Monoclinic Ca2Ni2Ge from first principles

The starting structure is a calculated one, made by putting other elements into a structure from the Materials Project or the Crystallography Open Database and relaxing it with the learned potential PET-OMat.

We optimised the atoms and lattice with plane-wave r2SCAN in our DFT code, keeping the symmetry. We then ran the hybrid HSE06 (our DFT code) on the result. For comparison we relaxed it with PBEsol (our DFT code) and the machine-learned potential SevenNet-l3i5.

Computing times, on virtual CPUs of a shared Intel Xeon server
Method | k-points | One run
r2SCAN (our DFT code) | 7×7×5 | 2.4 min on 2 CPUs
r2SCAN (VASP) | 7×7×5 | not given
PBEsol (our DFT code) | 7×7×5 | 3 min on 1 CPU
MVS (VASP) | 7×7×5 | not given
r2SCAN+rVV10 (VASP) | 7×7×5 | not given
HSE06 (our DFT code) | 7×7×5 | 3.4 min on 8 CPUs
SevenNet-l3i5 | n/a | under 1 s on 1 CPU
One run is the wall time to compute the 10-atom cell from scratch, at fixed geometry with those k-points, plus any analysis of its bands, orbitals and charges, which differs between methods.

The properties listed below are for a state with no moment on Ni. HSE06 tends to make a metal's bands too wide and its moments too large, so a GGA is often nearer to measurement. The density of states is a broadened average over interpolated bands, and can be 20% or more from the value at the Fermi level itself.

data_Ca2Ni2Ge
_symmetry_space_group_name_H-M 'C2/c'
_symmetry_Int_Tables_number 15
_cell_length_a 9.12
_cell_length_b 5.516
_cell_length_c 7.654
_cell_angle_alpha 90
_cell_angle_beta 101.46
_cell_angle_gamma 90
loop_
_atom_site_label
_atom_site_fract_x
_atom_site_fract_y
_atom_site_fract_z
Ca1 0.1524 0.1249 0.1519
Ni1 0.1242 0.631 0.0029
Ge1 0 0.6058 0.25

Property | Method and value
Formation energy (eV/atom) | r2SCAN gives −0.406, PBEsol gives −0.428, SevenNet-l3i5 gives −0.442
Volume per atom (Å³) | r2SCAN gives 18.87, PBEsol gives 18.40, SevenNet-l3i5 gives 19.27
Bulk modulus (GPa) | PBEsol gives 68, SevenNet-l3i5 gives 65
Density of states at E_F (states/eV per atom) | r2SCAN gives 0.52, HSE06 gives 0.39, PBEsol gives 0.57
Shear modulus (GPa) | PBEsol gives 34, SevenNet-l3i5 gives 28
Debye temperature from elasticity (K) | PBEsol gives 331, SevenNet-l3i5 gives 306

It has no band gap in r2SCAN. It has none in HSE06 either.

At 0 K, PBEsol finds no imaginary vibration at the zone centre.